Relaxed structures: Mg2Ge

Superlattices of Mg2Ge and Mg2Si were built with (001) interfaces. Each has n planes of Ge and then n of Si, and n was varied. Each stands free: its atoms and lattice relaxed, so the two kinds of layer share one in-plane lattice. The two pure crystals are given unstrained, in the same structure.

Mg2Ge (Fm-3m), relaxed in PBE (CP2K):
{"group": "Fm-3m", "cell": {"a": 6.511}, "sites": [["Ge", "4a", 0, 0, 0], ["Mg", "8c", 0.25, 0.25, 0.25]]}

Mg4SiGe (P4/mmm), 1 + 1 superlattice, relaxed in r2SCAN (VASP):
{"group": "P4/mmm", "cell": {"a": 4.485, "c": 6.337}, "sites": [["Ge", "1d", 0.5, 0.5, 0.5], ["Mg", "4i", 0, 0.5, 0.2493], ["Si", "1a", 0, 0, 0]]}

Mg4SiGe (P4/mmm), 1 + 1 superlattice, relaxed in PBEsol (GPAW):
{"group": "P4/mmm", "cell": {"a": 4.487, "c": 6.34}, "sites": [["Ge", "1d", 0.5, 0.5, 0.5], ["Mg", "4i", 0, 0.5, 0.2486], ["Si", "1a", 0, 0, 0]]}

Mg4SiGe (P4/mmm), 1 + 1 superlattice, relaxed in MS2 (GPAW):
{"group": "P4/mmm", "cell": {"a": 4.487, "c": 6.341}, "sites": [["Ge", "1d", 0.5, 0.5, 0.5], ["Mg", "4i", 0, 0.5, 0.2488], ["Si", "1a", 0, 0, 0]]}

Mg4SiGe (P4/mmm), 1 + 1 superlattice, relaxed in PBE (CP2K):
{"group": "P4/mmm", "cell": {"a": 4.559, "c": 6.438}, "sites": [["Ge", "1d", 0.5, 0.5, 0.5], ["Mg", "4i", 0, 0.5, 0.2496], ["Si", "1a", 0, 0, 0]]}

Mg4SiGe (P4/nmm), 2 + 2 superlattice, relaxed in PBEsol (GPAW):
{"group": "P4/nmm", "origin": 2, "cell": {"a": 4.488, "c": 12.679}, "sites": [["Ge", "2c", 0.25, 0.25, 0.6255], ["Mg", "2a", 0.25, 0.75, 0], ["Mg", "2b", 0.25, 0.75, 0.5], ["Mg", "4f", 0.25, 0.75, 0.2488], ["Si", "2c", 0.25, 0.25, 0.1245]]}

Mg4SiGe (P4/nmm), 2 + 2 superlattice, relaxed in PBE (CP2K):
{"group": "P4/nmm", "origin": 2, "cell": {"a": 4.557, "c": 12.873}, "sites": [["Ge", "2c", 0.25, 0.25, 0.6253], ["Mg", "2a", 0.25, 0.75, 0], ["Mg", "2b", 0.25, 0.75, 0.5], ["Mg", "4f", 0.25, 0.75, 0.2495], ["Si", "2c", 0.25, 0.25, 0.1249]]}
